Relaxed structures: SnGe4O9

One point defect at a time was put into SnGe4O9: Sn-on-Ge antisite (site 1 of 3); Ge interstitial. The perfect cell has 28 atoms. Its lattice was held, and the atoms relaxed.

A neutral Sn-on-Ge antisite (site 1 of 3) in SnGe4O9 (C2), 28-atom cell, relaxed in r2SCAN (VASP):
28
Lattice="1.7131 -5.7487 4.2394 1.7131 5.7487 4.2394 -7.3822 0 -0.0387" pbc="T T T"
O -2.79 2.184 1.785
O -6.118 -0.828 2.116
O -3.162 -0.754 2.124
Ge -4.68 0.199 2.136
O 0.886 2.18 2.564
Ge 0.744 -2.33 2.883
Ge -2.991 3.495 2.887
O -0.842 -1.889 3.526
O -0.67 -4.882 3.632
O -4.601 3.759 3.562
O -4.432 0.975 3.67
Sn -1.978 -3.477 4.22
O 1.713 -2.851 4.239
Sn -1.978 0.016 4.22
Ge 1.713 2.257 4.239
O -1.978 3.086 4.22
Sn 1.713 5.649 4.239
O -3.286 -4.882 4.808
O 0.476 0.975 4.77
O -3.114 -1.889 4.914
O 0.645 3.759 4.879
Ge -4.7 -2.33 5.557
Ge -0.965 3.495 5.553
O -4.842 2.18 5.876
O -0.794 -0.754 6.316
O 2.162 -0.828 6.324
Ge 0.724 0.199 6.304
O -1.166 2.184 6.655

A neutral Sn-on-Ge antisite (site 1 of 3) in SnGe4O9 (C2), 28-atom cell, relaxed in PBEsol (VASP):
28
Lattice="1.6845 -5.7017 4.2394 1.6845 5.7017 4.2394 -7.3658 0 0.0046" pbc="T T T"
O -2.816 2.131 1.829
O -6.122 -0.816 2.137
O -3.159 -0.735 2.143
Ge -4.683 0.226 2.163
O 0.887 2.123 2.543
Ge 0.716 -2.307 2.885
Ge -3.011 3.469 2.914
O -0.865 -1.852 3.534
O -4.617 3.736 3.602
O -0.67 -4.845 3.672
O -4.426 0.947 3.733
Sn -1.998 -3.435 4.242
O 1.684 -2.864 4.239
Sn -1.998 0.086 4.242
Ge 1.684 2.238 4.239
O -1.998 2.995 4.242
Sn 1.684 5.653 4.239
O -3.327 -4.845 4.811
O 0.429 0.947 4.751
O -3.131 -1.852 4.949
O 0.62 3.736 4.881
Ge -4.712 -2.307 5.599
Ge -0.986 3.469 5.57
O -4.884 2.123 5.941
O 2.125 -0.816 6.346
O -0.838 -0.735 6.341
Ge 0.686 0.226 6.32
O -1.18 2.131 6.655

A neutral Ge interstitial in SnGe4O9 (C2), 28-atom cell, relaxed in r2SCAN (VASP):
29
Lattice="1.7131 -5.7487 4.2394 1.7131 5.7487 4.2394 -7.3822 0 -0.0387" pbc="T T T"
O -2.868 2.195 1.611
O -3.24 -0.791 1.869
Ge -4.699 0.183 2.098
O -6.097 -0.881 2.265
O -2.961 -3.513 2.57
O 0.842 2.131 2.635
Ge 0.696 -2.424 2.902
Ge -3.03 3.335 2.901
Sn -1.179 0.382 3.055
O -0.838 -4.751 3.594
O -0.888 -2.033 3.573
O -4.419 0.968 3.637
O -4.573 3.667 3.642
O -1.88 2.819 4.11
Ge -2.025 -3.445 4.191
O 1.69 -3.009 4.238
Ge 1.714 2.233 4.297
O -3.298 -4.705 4.83
O 0.444 0.9 4.791
O -3.163 -1.96 4.957
O 0.641 3.619 4.96
Ge -2.664 0.019 5.401
Ge -0.987 3.39 5.528
Ge -4.767 -2.445 5.564
O -4.793 2.094 5.894
O 1.944 -0.984 6.336
Ge 0.589 0.144 6.356
O -0.918 -0.807 6.469
Sn -3.788 0.09 8.053

A neutral Ge interstitial in SnGe4O9 (C2), 28-atom cell, relaxed in PBEsol (VASP):
29
Lattice="1.6845 -5.7017 4.2394 1.6845 5.7017 4.2394 -7.3658 0 0.0046" pbc="T T T"
O -2.868 2.144 1.652
O -3.235 -0.784 1.915
Ge -4.707 0.189 2.138
O -6.126 -0.857 2.286
O 0.838 2.076 2.623
Ge 0.66 -2.399 2.901
Ge -3.049 3.318 2.92
Sn -1.219 0.391 3.051
O -0.827 -4.72 3.629
O -0.922 -2.004 3.585
O -4.409 0.941 3.701
O -4.589 3.646 3.677
O -1.89 2.785 4.123
Ge -2.046 -3.425 4.216
O 1.655 -2.999 4.24
Ge 1.69 2.212 4.3
O -3.331 -4.678 4.848
O 0.411 0.891 4.79
O -3.176 -1.94 4.981
O 0.629 3.614 4.977
Ge -2.713 0.087 5.407
Ge -1.003 3.357 5.549
Ge -4.774 -2.426 5.607
O -4.806 2.054 5.949
O 1.91 -0.981 6.365
Ge 0.551 0.155 6.369
O -0.965 -0.783 6.482
O -1.277 2.17 6.808
Sn -3.843 0.113 8.092
